Relaxed structures: MnBi2S4

In MnBi2S4, one Mn atom in 4 was replaced by Cr, Fe or Ag. All runs used one cell of 28 atoms, in which the atoms and the lattice relaxed.

MnBi2S4 (I41/amd), spin-polarized, relaxed in PBEsol:
{"group": "I4_1/amd", "origin": 2, "cell": {"a": 7.861, "c": 11.097}, "sites": [["Bi", "8c", 0, 0, 0], ["Mn", "4b", 0, 0.25, 0.375], ["S", "16h", 0, 0.0048, 0.2529]]}

MnBi2S4 (I41/amd), spin-polarized, relaxed in r2SCAN:
{"group": "I4_1/amd", "origin": 2, "cell": {"a": 7.976, "c": 11.275}, "sites": [["Bi", "8c", 0, 0, 0], ["Mn", "4b", 0, 0.25, 0.375], ["S", "16h", 0, 0.0003, 0.2502]]}

Cr substituting for Mn in MnBi2S4 (I41/amd), 1 in 4, spin-polarized, relaxed in PBEsol:
{"group": "P-4m2", "cell": {"a": 7.838, "c": 11.112}, "sites": [["Bi", "4j", 0, 0.2504, 0.6257], ["Bi", "4k", 0.2501, 0.5, 0.8754], ["Cr", "1a", 0, 0, 0], ["Mn", "1c", 0.5, 0.5, 0.5], ["Mn", "2g", 0, 0.5, 0.2515], ["S", "4j", 0, 0.2391, 0.8802], ["S", "4j", 0, 0.2552, 0.3739], ["S", "4k", 0.2444, 0.5, 0.1286], ["S", "4k", 0.2566, 0.5, 0.623]]}

Cr substituting for Mn in MnBi2S4 (I41/amd), 1 in 4, spin-polarized, relaxed in r2SCAN:
{"group": "P-4m2", "cell": {"a": 7.936, "c": 11.345}, "sites": [["Bi", "4j", 0, 0.2491, 0.6257], ["Bi", "4k", 0.2498, 0.5, 0.8742], ["Cr", "1a", 0, 0, 0], ["Mn", "1c", 0.5, 0.5, 0.5], ["Mn", "2g", 0, 0.5, 0.2497], ["S", "4j", 0, 0.243, 0.8738], ["S", "4j", 0, 0.252, 0.3755], ["S", "4k", 0.2499, 0.5, 0.1239], ["S", "4k", 0.2525, 0.5, 0.6267]]}

Fe substituting for Mn in MnBi2S4 (I41/amd), 1 in 4, spin-polarized, relaxed in PBEsol:
{"group": "P-4m2", "cell": {"a": 7.83, "c": 11.061}, "sites": [["Bi", "4j", 0, 0.2493, 0.6275], ["Bi", "4k", 0.2468, 0.5, 0.8764], ["Fe", "1a", 0, 0, 0], ["Mn", "1c", 0.5, 0.5, 0.5], ["Mn", "2g", 0, 0.5, 0.2502], ["S", "4j", 0, 0.2366, 0.8826], ["S", "4j", 0, 0.2564, 0.3738], ["S", "4k", 0.247, 0.5, 0.1291], ["S", "4k", 0.2555, 0.5, 0.6227]]}

Fe substituting for Mn in MnBi2S4 (I41/amd), 1 in 4, spin-polarized, relaxed in r2SCAN:
{"group": "P-4m2", "cell": {"a": 7.953, "c": 11.245}, "sites": [["Bi", "4j", 0, 0.2493, 0.6267], ["Bi", "4k", 0.2483, 0.5, 0.8758], ["Fe", "1a", 0, 0, 0], ["Mn", "1c", 0.5, 0.5, 0.5], ["Mn", "2g", 0, 0.5, 0.2501], ["S", "4j", 0, 0.2434, 0.8786], ["S", "4j", 0, 0.2515, 0.3764], ["S", "4k", 0.2504, 0.5, 0.6253], ["S", "4k", 0.2515, 0.5, 0.1262]]}

Ag substituting for Mn in MnBi2S4 (I41/amd), 1 in 4, spin-polarized, relaxed in PBEsol:
{"group": "P-4m2", "cell": {"a": 7.871, "c": 11.117}, "sites": [["Ag", "1a", 0, 0, 0], ["Bi", "4j", 0, 0.2495, 0.6238], ["Bi", "4k", 0.2495, 0.5, 0.8733], ["Mn", "1c", 0.5, 0.5, 0.5], ["Mn", "2g", 0, 0.5, 0.2472], ["S", "4j", 0, 0.2562, 0.3659], ["S", "4j", 0, 0.2574, 0.8695], ["S", "4k", 0.2373, 0.5, 0.1265], ["S", "4k", 0.2535, 0.5, 0.6212]]}

Ag substituting for Mn in MnBi2S4 (I41/amd), 1 in 4, spin-polarized, relaxed in r2SCAN:
{"group": "P-4m2", "cell": {"a": 7.972, "c": 11.305}, "sites": [["Ag", "1a", 0, 0, 0], ["Bi", "4j", 0, 0.2501, 0.6251], ["Bi", "4k", 0.2483, 0.5, 0.8737], ["Mn", "1c", 0.5, 0.5, 0.5], ["Mn", "2g", 0, 0.5, 0.2478], ["S", "4j", 0, 0.2508, 0.3702], ["S", "4j", 0, 0.2597, 0.8686], ["S", "4k", 0.2423, 0.5, 0.1236], ["S", "4k", 0.2504, 0.5, 0.6244]]}
